Relaxed structures: Y2O3

In Y2O3, every Y atom was replaced by Al, Sc, Ga or La. Each began in the structure of Y2O3, and the atoms and the lattice relaxed within its symmetry.

Y2O3 (Pbcn), relaxed in r2SCAN (VASP):
{"group": "Pbcn", "cell": {"a": 8.323, "b": 5.764, "c": 5.879}, "sites": [["O", "4c", 0, 0.0424, 0.25], ["O", "8d", 0.1492, 0.3912, 0.8965], ["Y", "8d", 0.1148, 0.2473, 0.5281]]}

Y2O3 (Pbcn), relaxed in LAK (VASP):
{"group": "Pbcn", "cell": {"a": 8.403, "b": 5.813, "c": 5.928}, "sites": [["O", "4c", 0, 0.0429, 0.25], ["O", "8d", 0.1497, 0.3913, 0.8968], ["Y", "8d", 0.1148, 0.2472, 0.5276]]}

Sc2O3 (Pbcn), relaxed in r2SCAN (VASP):
{"group": "Pbcn", "cell": {"a": 7.758, "b": 5.346, "c": 5.496}, "sites": [["O", "4c", 0, 0.0461, 0.25], ["O", "8d", 0.1515, 0.3924, 0.8978], ["Sc", "8d", 0.1131, 0.2476, 0.5293]]}

Sc2O3 (Pbcn), relaxed in PBE (VASP):
{"group": "Pbcn", "cell": {"a": 7.808, "b": 5.369, "c": 5.521}, "sites": [["O", "4c", 0, 0.0457, 0.25], ["O", "8d", 0.1517, 0.3926, 0.8983], ["Sc", "8d", 0.1131, 0.2476, 0.5285]]}

Ga2O3 (Pbcn), relaxed in r2SCAN (VASP):
{"group": "Pbcn", "cell": {"a": 7.363, "b": 5.011, "c": 5.124}, "sites": [["Ga", "8d", 0.1137, 0.2474, 0.5287], ["O", "4c", 0, 0.0472, 0.25], ["O", "8d", 0.1536, 0.3921, 0.897]]}

La2O3 (Pbcn), relaxed in r2SCAN (VASP):
{"group": "Pbcn", "cell": {"a": 8.911, "b": 6.183, "c": 6.241}, "sites": [["La", "8d", 0.1172, 0.2478, 0.5255], ["O", "4c", 0, 0.0391, 0.25], ["O", "8d", 0.1457, 0.3915, 0.897]]}

La2O3 (Pbcn), relaxed in LAK (VASP):
{"group": "Pbcn", "cell": {"a": 9.016, "b": 6.233, "c": 6.312}, "sites": [["La", "8d", 0.1171, 0.2477, 0.5246], ["O", "4c", 0, 0.0405, 0.25], ["O", "8d", 0.1469, 0.3919, 0.8965]]}

Sc2O3 (Pbcn), held on the lattice of Y2O3, relaxed in r2SCAN (VASP):
{"group": "Pbcn", "cell": {"a": 8.323, "b": 5.764, "c": 5.879}, "sites": [["O", "4c", 0, 0.0478, 0.25], ["O", "8d", 0.1382, 0.3962, 0.9008], ["Sc", "8d", 0.0932, 0.2584, 0.5219]]}

Sc2O3 (Pbcn), held on the lattice of Y2O3, relaxed in PBE (VASP):
{"group": "Pbcn", "cell": {"a": 8.371, "b": 5.787, "c": 5.903}, "sites": [["O", "4c", 0, 0.0503, 0.25], ["O", "8d", 0.1358, 0.3982, 0.9005], ["Sc", "8d", 0.0891, 0.2609, 0.5202]]}
